Relaxed structures: SiSn

In SiSn, every Sn atom was replaced by C or Ge. Each began in the structure of SiSn, and the atoms and the lattice relaxed within its symmetry.

SiC (R-3m), relaxed in PBEsol (VASP):
{"group": "R-3m", "cell": {"a": 3.08, "c": 15.957}, "sites": [["C", "6c", 0, 0, 0.0502], ["Si", "6c", 0, 0, 0.4255]]}

SiGe (R-3m), held on the lattice of SiSn, relaxed in PBEsol (VASP):
{"group": "R-3m", "cell": {"a": 4.239, "c": 20.7}, "sites": [["Ge", "6c", 0, 0, 0.0647], ["Si", "6c", 0, 0, 0.4396]]}
